Computed properties of PdGeTe (F-43m)

The starting structure is a calculated one from the Alexandria database (agm001234953).

How was it computed?
We optimised the atoms and lattice with plane-wave PBEsol in our DFT code, keeping the symmetry. For comparison we relaxed it with the hybrid HSE06 (our DFT code).

Computing times, on virtual CPUs of a shared AMD EPYC server
Method | k-points | One run
PBEsol (our DFT code) | 10×10×10 | 18 s on 1 CPU
r2SCAN (our DFT code) | 10×10×10 | 29 s on 1 CPU
r2SCAN-L (VASP) | 10×10×10 | not given
HSE06 (our DFT code) | 8×8×8 | 55 s on 2 CPUs
HISS+SOC (our DFT code) | 8×8×8 | 1.9 min on 8 CPUs
RPA@r2SCAN (VASP) | n/a | not given
PBEsol+DMFT (w2dynamics) | 16×16×16 | not given
One run is the wall time to compute the 3-atom cell from scratch, at fixed geometry with those k-points, plus any analysis of its bands, orbitals and charges, which differs between methods. The RPA's time for a cell covers about twenty starts of its program, on the primitive cell and several k-meshes, which count as one run. DMFT's k-points and times are for primitive cells, which can have fewer atoms, and one run covers its bands and all the iterations of its loop.

The plasma energy is the unscreened one, from the bands' slopes on the Fermi surface, which was sampled on a fine grid of its own, and not on the k-mesh. It is not the plasmon's energy, which is shifted by transitions between bands. Among metals that have been measured, Drude fits to optical data mostly come within 10% of such values for simple and noble metals. They are up to about 40% lower for transition metals and their compounds, and lower still for strongly correlated ones. The resistivity is only the part that phonons cause in a perfect, ordered crystal, by the Boltzmann equation with harmonic phonons and no thermal expansion. ABINIT's is scaled to our DFT code's PBEsol plasma energy. In tests, half of 74 compounds measured 1.1 to 2 times r2SCAN's value, or 1.2 to 2.1 times PBEsol's, in part from their defects. A quarter measured more, carbides often several times as much, and a few about a third less than was computed. HSE06 tends to make a metal's bands too wide and its moments too large, so a GGA is often nearer to measurement.

What does the calculation predict?
Property | Method and value
Formation energy (eV/atom) | PBEsol gives −0.268, HSE06 gives −0.298
Volume per atom (Å³) | PBEsol gives 21.43, HSE06 gives 21.94
Resistivity from phonons at 300 K (mean over directions), in μΩ cm | PBEsol gives 23.4
Drude plasma energy (mean over directions), in eV | PBEsol gives 2.61

It has no band gap in PBEsol, and the states at the Fermi level are mainly Te p, Ge p and Pd d. It has none in HSE06 or HISS+SOC either. In ABINIT, PBEsol gives a resistivity from phonons at 300 K (mean over directions) of 28.1 μΩ cm. r2SCAN in our DFT code disagrees on the resistivity from phonons at 300 K (mean over directions), giving 29.8 μΩ cm. Dynamical mean-field theory (PBEsol+DMFT in w2dynamics; U = 5.1 eV and J = 0.7 eV on Pd d; a static U of 2 eV on Te p) describes the paramagnet at 600 K. Such results depend on U and J, and some true Mott insulators stay metals. The paramagnet is a Fermi liquid. It has a mass enhancement of 1.0 and no large unscreened d moment.

What is known of its stability?
At 0 K, PBEsol finds no imaginary vibration in a supercell of 192 atoms, though the machine-learned potential SevenNet-l3i5 finds it unstable against strain. The RPA's numerical error is about 5 meV per atom in a crystal with a clear gap and 15 in one without, or at times three times that, so it doesn't resolve smaller differences. In RPA@r2SCAN (VASP), at the PBEsol geometry and so with some strain energy, this crystal's formation energy from the elements is −0.146 eV/atom.

Where are the atoms?
{"space_group": "F-43m (No. 216)", "abc_angstrom": [6.359, 6.359, 6.359], "angles": [90, 90, 90], "sites": [["Ge", "4c", 0.25, 0.25, 0.25], ["Pd", "4a", 0, 0, 0], ["Te", "4d", 0.25, 0.25, 0.75]]}